Crystal record: ScMn4Ni5Sn5 (R3m)

The starting structure is that of ScTi4Ni5Sn5 (R3m), with Ti replaced by Mn.

VASP relaxed the atoms and the lattice in PBE, with PBE PAW potentials (Sc_sv, Mn_pv, Ni_pv, Sn_d), a 520 eV cutoff, Gaussian smearing of 0.1 eV and 7×7×7 k-points along the computed cell's own vectors. The spins are collinear and spin–orbit coupling is left out, so no moment has an orbital part. An atom's moment is the part within a sphere round it, so the atoms' moments needn't add up to the cell's. In a test, such moments on V to Ni lay typically 0.2 to 0.4 μB from measured ordered moments. In a test, a search of spin orders like the one below ended with antiparallel spins for three in four known antiferromagnets, and with parallel ones for seven in eight ferromagnets.

Computing times, on virtual CPUs of a shared server
Method | k-points | Work | Runs | Total CPU time
PBE (VASP) | 7×7×7 | 1 cell of 15 atoms, relaxed | 4 | 8.1 h
A total includes any relaxation, mostly from another method's geometry, and further runs for band edges, spin states, other properties or references, whose cells and meshes can differ.

The PBE formation energy is against the pure elements, each relaxed by the same method, and has no fitted corrections. In a test on known compounds, such values lay typically 0.05 eV per atom from measured enthalpies, and over 0.18 in one case of ten. It doesn't show whether the crystal is stable against other compounds.

The crystal is trigonal (R3m). Its 15-atom cell in extended XYZ format, in Å:
15
Lattice="-2.1002 3.6376 0 2.1002 3.6376 0 -2.1002 -1.2125 -17.1402" pbc="T T T"
Sc -2.1 3.638 -2.533
Mn -2.1 1.213 -16.217
Mn -2.1 3.638 -12.838
Mn 0 2.425 -9.479
Mn 0 4.85 -6.061
Ni 0 2.425 -17.022
Ni -2.1 1.213 -13.682
Ni -2.1 3.638 -10.308
Ni 0 2.425 -6.961
Ni 0 4.85 -3.496
Sn 0 4.85 -0.705
Sn 0 2.425 -4.453
Sn -2.1 3.638 -7.757
Sn 0 2.425 -14.48
Sn -2.1 1.213 -11.131

Spin moments in μB, in the same order of atoms:
PBE: −0.19 3.38 3.46 3.44 3.39 0.05 0.09 0.11 0.12 −0.08 −0.13 −0.13 −0.16 −0.17 −0.17

Property | Method and value
Net spin moment of the 15-atom cell | PBE gives 12.76 μB
Formation energy | PBE gives −0.166 eV/atom
Volume | PBE gives 17.46 Å³ per atom

In PBE the state given has parallel spins, and no gap or one of under 0.1 eV. Its spins started with sizes of 4 μB on Mn and 1.5 μB on Ni. The crystal was first relaxed from a start with parallel spins, and two other patterns of signs were then tried at that geometry. The first state is the one given. The nearest other had antiparallel spins that don't cancel, with a net moment of 7.21 μB for this cell, and lay 12 meV per atom of Mn above it. An order that wasn't tried may lie lower. The relaxation kept the symmetry of the atoms and their starting spins. Any distortions of under 0.02 Å were then averaged out.